Magnetic moments of Gd2Al3Ge4 (Cmce)

The starting structure is Materials Project mp-1190462.

VASP relaxed the atoms and the lattice in PBE+U, with PBE PAW potentials (Al, Ge_d, Gd), a 520 eV cutoff, Gaussian smearing of 0.1 eV, U = 6 eV on Gd f and 5×5×3 k-points along the computed cell's own vectors. The spins are collinear and spin–orbit coupling is left out, so no moment has an orbital part. An atom's moment is the part within a sphere round it, so the atoms' moments needn't add up to the cell's. In a test, a search of spin orders like the one below ended with antiparallel spins for three in four known antiferromagnets, and with parallel ones for seven in eight ferromagnets.

Computing times, on virtual CPUs of a shared server
Method | k-points | Work | Runs | Total CPU time
PBE+U (VASP) | 5×5×3 | 1 cell of 18 atoms, relaxed | 9 | 29 h
A total includes any relaxation, mostly from another method's geometry, and further runs for band edges, spin states, other properties or references, whose cells and meshes can differ.

The PBE+U formation energy is against the pure elements, each relaxed by the same method, and has no fitted corrections. In a test on known compounds, such values lay typically 0.05 eV per atom from measured enthalpies, and over 0.18 in one case of ten. It doesn't show whether the crystal is stable against other compounds.

Property | Method and value
Net spin moment of the 18-atom cell | PBE+U gives 0.00 μB
Formation energy | PBE+U gives −0.426 eV/atom
Volume | PBE+U gives 19.90 Å³ per atom

In PBE+U the state given has antiparallel spins that cancel, and no gap or one of under 0.1 eV. Its spins started with sizes of 7 μB on Gd. The crystal was first relaxed from a start with parallel spins, and two other patterns of signs were then tried at that geometry. The lower lay 4 meV per atom of Gd below the first state, so it was relaxed in its turn and is the one given. The first had parallel spins, with a net moment of 28.48 μB for this cell. So small a difference leaves the true order open. The relaxation kept the symmetry of the atoms and their starting spins. Any distortions of under 0.02 Å were then averaged out.

The crystal is orthorhombic (Cmce). Its 18-atom cell in fractional coordinates:
a, b, c = 8.013, 8.013, 7.903 Å; α, β, γ = 90°, 90°, 135.1°
Al 0 0 0
Al 0.5 0.5 0.5
Al 0.0341 0.4659 0.25
Al 0.4659 0.0341 0.75
Al 0.9659 0.5341 0.75
Al 0.5341 0.9659 0.25
Ge 0.2047 0.2953 0.25
Ge 0.2953 0.2047 0.75
Ge 0.7953 0.7047 0.75
Ge 0.7047 0.7953 0.25
Ge 0.1865 0.8135 0.0517
Ge 0.8135 0.1865 0.9483
Ge 0.3135 0.6865 0.5517
Ge 0.6865 0.3135 0.4483
Gd 0.1138 0.8862 0.4176
Gd 0.8862 0.1138 0.5824
Gd 0.3862 0.6138 0.9176
Gd 0.6138 0.3862 0.0824

Spin moments in μB, in the same order of atoms:
PBE+U: 0.00 0.00 0.00 0.00 0.00 0.00 0.00 0.00 0.00 0.00 0.01 0.01 −0.01 −0.01 6.93 6.93 −6.93 −6.93

The measured lattice constant a is 5.9578 Å (Pukas et al., 2025), while PBE+U gives 6.120 Å. The measured lattice constant c is 7.762 Å (Pukas et al., 2025), while PBE+U gives 7.903 Å. The measured lattice constant b is 14.864 Å (Pukas et al., 2025), while PBE+U gives 14.812 Å.